Computed properties of Zr3VO (Pm-3m)

This crystal was built from Zr3TiO (Pm-3m) by replacing Ti by V.

The geometry is from r2SCAN (our DFT code, 500 eV cutoff) under symmetry constraints. Single-point runs followed with AM05+SOC (VASP). Values from the hybrid HSE06 (our DFT code) and PBEsol (VASP) follow a separate relaxation.

Computing times, on virtual CPUs of a shared AMD EPYC server
Method | k-points | One run
r2SCAN (our DFT code) | 8×8×8 | 22 s on 1 CPU
PBEsol (VASP) | 8×8×8 | not given
AM05+SOC (VASP) | 8×8×8 | not given
rSCAN (VASP) | 8×8×8 | not given
SCAN+rVV10 (VASP) | 8×8×8 | not given
HSE06 (our DFT code) | 7×7×7 | 50 s on 2 CPUs
RPA@r2SCAN (VASP) | n/a | not given
PBEsol+DMFT (w2dynamics) | 14×14×14 | not given
One run is the wall time to compute the 5-atom cell from scratch, at fixed geometry with those k-points, plus any analysis of its bands, orbitals and charges, which differs between methods. The RPA's time for a cell covers about twenty starts of its program, on the primitive cell and several k-meshes, which count as one run. DMFT's k-points and times are for primitive cells, which can have fewer atoms, and one run covers its bands and all the iterations of its loop.

A machine-learned potential finds that this structure, once disturbed, distorts and gains at least 45 meV per atom. HSE06 tends to make a metal's bands too wide and its moments too large, so a GGA is often nearer to measurement. The density of states is a broadened average over interpolated bands, and can be 20% or more from the value at the Fermi level itself.

The crystal is cubic (Pm-3m). Its primitive cell in extended XYZ format, in Å:
5
Lattice="4.4295 0 0 0 4.4295 0 0 0 4.4295" pbc="T T T"
O 2.215 2.215 2.215
V 0 0 0
Zr 0 2.215 2.215
Zr 2.215 0 2.215
Zr 2.215 2.215 0

Property | Method and value
Formation energy (eV/atom) | r2SCAN gives −1.032, HSE06 gives −0.981, PBEsol gives −1.008
Volume per atom (Å³) | r2SCAN gives 17.38, HSE06 gives 17.20, PBEsol gives 16.89
Bulk modulus (GPa) | HSE06 gives 157
Density of states at E_F (states/eV per atom) | r2SCAN gives 0.70, HSE06 gives 0.55, PBEsol gives 0.87, AM05+SOC gives 0.88
Shear modulus (GPa) | HSE06 gives 86
Debye temperature from elasticity (K) | HSE06 gives 463

It has no band gap in r2SCAN, and the states at the Fermi level are mainly V d and Zr d. It has none in HSE06 either. The machine-learned potential PET-OMat-S disagrees on the shear modulus, giving 40 GPa. PBEsol+U in our DFT code disagrees on the shear modulus, giving 64 GPa. Dynamical mean-field theory (PBEsol+DMFT in w2dynamics; U = 5.8 eV and J = 0.64 eV on V d; a static U of 8 eV on O p) describes the paramagnet at 600 K. Such results depend on U and J, and some true Mott insulators stay metals. The paramagnet is a metal whose quasiparticles are damped, so its mass enhancement is rough. It has a mass enhancement of 1.7 and unscreened d moments of up to 1.2 μB.

At 0 K, r2SCAN finds no imaginary vibration at the zone centre, though the machine-learned potential PET-OMat-S finds it unstable, with imaginary vibration in a supercell of 40 atoms (down to 71i cm⁻¹). The RPA's numerical error is about 5 meV per atom in a crystal with a clear gap and 15 in one without, or at times three times that, so it doesn't resolve smaller differences. In RPA@r2SCAN (VASP), at the r2SCAN geometry, this crystal's formation energy from the elements is −1.042 eV/atom.